Relaxed structures: MgZnSe2

In MgZnSe2, every Se atom was replaced by O or Te. Each began in the structure of MgZnSe2, and the atoms and the lattice relaxed within its symmetry.

MgZnO2 (P3m1), relaxed in PBE (VASP):
{"group": "P3m1", "cell": {"a": 3.28, "c": 10.546}, "sites": [["Mg", "1a", 0, 0, 0.2514], ["Mg", "1b", "1/3", "2/3", 0.0038], ["O", "1a", 0, 0, 0.0628], ["O", "1b", "1/3", "2/3", 0.3076], ["O", "1b", "1/3", "2/3", 0.8142], ["O", "1c", "2/3", "1/3", 0.5607], ["Zn", "1b", "1/3", "2/3", 0.4985], ["Zn", "1c", "2/3", "1/3", 0.751]]}
